Relaxed structures: Pb3Sn2S4Se

In Pb3Sn2S4Se, one Sn atom in 6 (next to 3 S and 3 Se) was replaced by Ga, Sb or Bi. All runs used one cell of 30 atoms, in which the atoms and the lattice relaxed.

Ga substituting for Sn (next to 3 S and 3 Se) in Pb3Sn2S4Se (Cm), 1 in 6, relaxed in PBE (VASP):
30
Lattice="-6.3126 -3.6446 -0.0127 6.3174 -3.653 0.0064 2.1302 1.2299 17.2524" pbc="T T T"
S -4.184 -2.416 1.813
S 0.027 -2.429 1.804
S 4.228 -2.415 1.811
Sn -0.013 -4.876 3.414
Sn -2.131 -1.23 3.422
Sn 2.088 -1.226 3.42
S -2.085 -3.628 5.074
S 2.133 -3.644 5.08
S 0.021 0.012 5.108
Pb -0.001 -2.461 6.835
Pb -4.211 -2.431 6.813
Pb 4.185 -2.424 6.842
Se 0.019 -4.906 8.726
Se -2.024 -1.169 8.723
Se 2.078 -1.183 8.733
Sn 2.108 -3.661 10.42
Sn -2.112 -3.642 10.414
Ga -0.041 -0.024 10.381
S 0.037 -2.359 12.04
S 4.294 -2.441 12.046
S -4.205 -2.428 12.059
Pb 0.027 -4.848 13.721
Pb -2.081 -1.202 13.739
Pb 2.132 -1.206 13.727
S 0.056 0.032 15.543
S -2.066 -3.627 15.551
S 2.144 -3.629 15.558
Pb 0.023 -2.429 17.239
Pb 4.225 -2.419 17.246
Pb 2.12 1.224 17.243

Sb substituting for Sn (next to 3 S and 3 Se) in Pb3Sn2S4Se (Cm), 1 in 6, relaxed in PBE (VASP):
30
Lattice="-6.3185 -3.648 0.0504 6.2921 -3.6023 -0.0252 2.0025 1.1562 17.559" pbc="T T T"
Pb -2.104 -3.638 0.037
Pb 2.089 -3.606 0.012
Pb -6.299 -3.637 0.073
S 4.173 -2.414 1.825
S -4.236 -2.446 1.875
S -0.031 -2.429 1.851
Sn 2.106 -1.207 3.449
Sn -0.019 -4.823 3.474
Sn -2.114 -1.221 3.458
S -2.157 -3.66 5.205
S 2.044 -3.64 5.179
S -0.04 -0.023 5.208
Pb -4.25 -2.453 6.909
Pb -0.047 -2.434 6.896
Pb 4.161 -2.426 6.871
Se -0.08 -4.937 8.925
Se -2.108 -1.217 8.935
Se 1.977 -1.203 8.9
Sn -2.168 -3.66 10.647
Sn 2.038 -3.65 10.621
Sb -0.045 -0.026 10.629
S -4.389 -2.534 12.279
S 4.195 -2.489 12.257
S -0.084 -2.373 12.282
Pb -0.099 -4.879 14.085
Pb -2.171 -1.253 14.087
Pb 2.017 -1.249 14.06
S -0.11 -0.064 15.81
S -2.215 -3.693 15.881
S 1.986 -3.674 15.856

Bi substituting for Sn (next to 3 S and 3 Se) in Pb3Sn2S4Se (Cm), 1 in 6, relaxed in PBE (VASP):
30
Lattice="-6.3329 -3.6563 0.0507 6.3036 -3.6056 -0.0254 2.0068 1.1586 17.5955" pbc="T T T"
Pb -2.111 -3.646 0.047
Pb 2.091 -3.611 0.022
Pb -6.315 -3.646 0.079
S 4.181 -2.413 1.828
S -4.241 -2.448 1.88
S -0.029 -2.435 1.853
Sn 2.111 -1.21 3.448
Sn -0.022 -4.828 3.473
Sn -2.124 -1.226 3.462
S -2.16 -3.663 5.204
S 2.051 -3.644 5.178
S -0.038 -0.022 5.201
Pb -4.271 -2.466 6.905
Pb -0.045 -2.432 6.888
Pb 4.175 -2.429 6.862
Se -0.079 -4.903 8.909
Se -2.146 -1.239 8.921
Se 2.018 -1.223 8.884
Sn 2.034 -3.659 10.644
Bi -0.06 -0.034 10.646
Sn -2.181 -3.671 10.669
S -4.351 -2.512 12.348
S 4.173 -2.477 12.308
S -0.088 -2.409 12.334
Pb -0.102 -4.895 14.138
Pb -2.181 -1.259 14.138
Pb 2.013 -1.247 14.113
S -2.222 -3.699 15.924
S 1.989 -3.68 15.899
S -0.101 -0.059 15.865
